Relaxed structures: In5BN3P3

The amount of Mg in In5BN3P3 was varied, by putting it in place of one In atom (site 4 of 5) in cells of 48 and 12 atoms. In each cell the atoms and the lattice relaxed.

In5BN3P3 (P3m1), relaxed in PBEsol (our DFT code):
{"group": "P3m1", "cell": {"a": 3.651, "c": 18.568}, "sites": [["B", "1a", 0, 0, 0.458], ["In", "1a", 0, 0, 0.1862], ["In", "1a", 0, 0, 0.8318], ["In", "1b", "1/3", "2/3", 0.035], ["In", "1b", "1/3", "2/3", 0.3372], ["In", "1b", "1/3", "2/3", 0.6319], ["N", "1a", 0, 0, 0.0698], ["N", "1a", 0, 0, 0.3759], ["N", "1b", "1/3", "2/3", 0.2214], ["P", "1a", 0, 0, 0.6982], ["P", "1b", "1/3", "2/3", 0.497], ["P", "1b", "1/3", "2/3", 0.8976]]}

In5BN3P3 (P3m1), relaxed in LDA (VASP):
{"group": "P3m1", "cell": {"a": 3.621, "c": 18.439}, "sites": [["B", "1a", 0, 0, 0.4583], ["In", "1a", 0, 0, 0.186], ["In", "1a", 0, 0, 0.8318], ["In", "1b", "1/3", "2/3", 0.0348], ["In", "1b", "1/3", "2/3", 0.3369], ["In", "1b", "1/3", "2/3", 0.632], ["N", "1a", 0, 0, 0.0697], ["N", "1a", 0, 0, 0.3759], ["N", "1b", "1/3", "2/3", 0.2212], ["P", "1a", 0, 0, 0.6984], ["P", "1b", "1/3", "2/3", 0.4972], ["P", "1b", "1/3", "2/3", 0.8978]]}

In5BN3P3 (P3m1), relaxed in HSE06 (our DFT code):
{"group": "P3m1", "cell": {"a": 3.669, "c": 18.516}, "sites": [["B", "1a", 0, 0, 0.4571], ["In", "1a", 0, 0, 0.1863], ["In", "1a", 0, 0, 0.8325], ["In", "1b", "1/3", "2/3", 0.0349], ["In", "1b", "1/3", "2/3", 0.3374], ["In", "1b", "1/3", "2/3", 0.633], ["N", "1a", 0, 0, 0.07], ["N", "1a", 0, 0, 0.3749], ["N", "1b", "1/3", "2/3", 0.2216], ["P", "1a", 0, 0, 0.698], ["P", "1b", "1/3", "2/3", 0.4971], ["P", "1b", "1/3", "2/3", 0.8973]]}

Mg substituting for In (site 4 of 5) in In5BN3P3 (P3m1), 5% Mg, relaxed in r2SCAN (our DFT code):
{"group": "P3m1", "cell": {"a": 7.32, "c": 18.569}, "sites": [["B", "1a", 0, 0, 0.4559], ["B", "3d", 0.0009, 0.5005, 0.456], ["In", "1a", 0, 0, 0.8328], ["In", "1c", "2/3", "1/3", 0.0377], ["In", "1c", "2/3", "1/3", 0.3361], ["In", "1c", "2/3", "1/3", 0.6315], ["In", "3d", 0.0008, 0.5004, 0.8326], ["In", "3d", 0.0036, 0.5018, 0.1876], ["In", "3d", 0.1641, 0.3283, 0.0393], ["In", "3d", 0.1661, 0.3322, 0.3339], ["In", "3d", 0.1666, 0.3332, 0.6313], ["Mg", "1a", 0, 0, 0.1862], ["N", "1a", 0, 0, 0.0732], ["N", "1a", 0, 0, 0.3748], ["N", "1c", "2/3", "1/3", 0.221], ["N", "3d", 0.0004, 0.5002, 0.3746], ["N", "3d", 0.1639, 0.3279, 0.2195], ["N", "3d", 0.5, 0, 0.0704], ["P", "1a", 0, 0, 0.6984], ["P", "1c", "2/3", "1/3", 0.4966], ["P", "1c", "2/3", "1/3", 0.8985], ["P", "3d", 0.0003, 0.5001, 0.6984], ["P", "3d", 0.1667, 0.3334, 0.8993], ["P", "3d", 0.1669, 0.3337, 0.4963]]}

Mg substituting for In (site 4 of 5) in In5BN3P3 (P3m1), 5% Mg, relaxed in PBEsol (our DFT code):
{"group": "P3m1", "cell": {"a": 7.264, "c": 18.582}, "sites": [["B", "1a", 0, 0, 0.457], ["B", "3d", 0.0007, 0.5003, 0.4571], ["In", "1a", 0, 0, 0.8321], ["In", "1c", "2/3", "1/3", 0.0376], ["In", "1c", "2/3", "1/3", 0.3358], ["In", "1c", "2/3", "1/3", 0.6307], ["In", "3d", 0.0009, 0.5004, 0.832], ["In", "3d", 0.0038, 0.5019, 0.1874], ["In", "3d", 0.1642, 0.3285, 0.039], ["In", "3d", 0.1662, 0.3324, 0.3337], ["In", "3d", 0.1666, 0.3333, 0.6304], ["Mg", "1a", 0, 0, 0.1861], ["N", "1a", 0, 0, 0.0731], ["N", "1a", 0, 0, 0.3755], ["N", "1c", "2/3", "1/3", 0.221], ["N", "3d", 0.0001, 0.5, 0.0704], ["N", "3d", 0.0004, 0.5002, 0.3754], ["N", "3d", 0.1638, 0.3275, 0.2196], ["P", "1a", 0, 0, 0.6984], ["P", "1c", "2/3", "1/3", 0.4963], ["P", "1c", "2/3", "1/3", 0.8989], ["P", "3d", 0.0003, 0.5001, 0.6985], ["P", "3d", 0.1666, 0.3333, 0.8996], ["P", "3d", 0.1668, 0.3336, 0.496]]}

Mg substituting for In (site 4 of 5) in In5BN3P3 (P3m1), 5% Mg, relaxed in HSE06 (our DFT code):
{"group": "P3m1", "cell": {"a": 7.293, "c": 18.543}, "sites": [["B", "1a", 0, 0, 0.456], ["B", "3d", 0.0007, 0.5004, 0.4561], ["In", "1a", 0, 0, 0.8327], ["In", "1c", "2/3", "1/3", 0.0378], ["In", "1c", "2/3", "1/3", 0.3361], ["In", "1c", "2/3", "1/3", 0.6314], ["In", "3d", 0.0009, 0.5004, 0.8325], ["In", "3d", 0.0035, 0.5018, 0.1876], ["In", "3d", 0.1642, 0.3284, 0.0394], ["In", "3d", 0.1661, 0.3322, 0.3339], ["In", "3d", 0.1666, 0.3332, 0.6311], ["Mg", "1a", 0, 0, 0.1862], ["N", "1a", 0, 0, 0.073], ["N", "1a", 0, 0, 0.3746], ["N", "1c", "2/3", "1/3", 0.2212], ["N", "3d", 0.0003, 0.5001, 0.3745], ["N", "3d", 0.1646, 0.3293, 0.2199], ["N", "3d", 0.5001, 0.0001, 0.0706], ["P", "1a", 0, 0, 0.6983], ["P", "1c", "2/3", "1/3", 0.4964], ["P", "1c", "2/3", "1/3", 0.8986], ["P", "3d", 0.0003, 0.5002, 0.6982], ["P", "3d", 0.1667, 0.3334, 0.8994], ["P", "3d", 0.1668, 0.3336, 0.4961]]}

Mg substituting for In (site 4 of 5) in In5BN3P3 (P3m1), 20% Mg, relaxed in r2SCAN (our DFT code):
12
Lattice="3.6187 0 0 -1.8093 -3.1339 0 0 0 -18.6548" pbc="T T T"
P 0 -2.089 -16.86
In 0 0 -15.529
P 0 0 -13.021
In 0 -2.089 -11.701
P 0 -2.089 -9.207
B 0 0 -8.43
N 0 0 -6.963
In 0 -2.089 -6.071
N 0 -2.089 -4.007
Mg 0 0 -3.524
N 0 0 -1.408
In 0 -2.089 -1.029

Mg substituting for In (site 4 of 5) in In5BN3P3 (P3m1), 20% Mg, relaxed in PBEsol (our DFT code):
12
Lattice="3.5896 0 0 -1.7948 -3.1087 0 0 0 -18.6571" pbc="T T T"
P 0 -2.072 -16.875
In 0 0 -15.521
P 0 0 -13.026
In 0 -2.072 -11.686
P 0 -2.072 -9.201
B 0 0 -8.454
N 0 0 -6.976
In 0 -2.072 -6.076
N 0 -2.072 -4.015
Mg 0 0 -3.527
N 0 0 -1.404
In 0 -2.072 -1.002

Mg substituting for In (site 4 of 5) in In5BN3P3 (P3m1), 20% Mg, relaxed in LDA (VASP):
12
Lattice="3.5611 0 0 -1.7806 -3.084 0 0 0 -18.4832" pbc="T T T"
P 0 -2.056 -16.736
In 0 0 -15.384
P 0 0 -12.911
In 0 -2.056 -11.579
P 0 -2.056 -9.112
B 0 0 -8.373
N 0 0 -6.9
In 0 -2.056 -6.005
N 0 -2.056 -3.956
Mg 0 0 -3.488
N 0 0 -1.389
In 0 -2.056 -1.019

Mg substituting for In (site 4 of 5) in In5BN3P3 (P3m1), 20% Mg, relaxed in HSE06 (our DFT code):
12
Lattice="3.606 0 0 -1.803 -3.1229 0 0 0 -18.671" pbc="T T T"
P 0 -2.082 -16.871
In 0 0 -15.517
P 0 0 -13.009
In 0 -2.082 -11.686
P 0 -2.082 -9.198
B 0 0 -8.424
N 0 0 -6.961
In 0 -2.082 -6.065
N 0 -2.082 -4.013
Mg 0 0 -3.553
N 0 0 -1.423
In 0 -2.082 -1.116
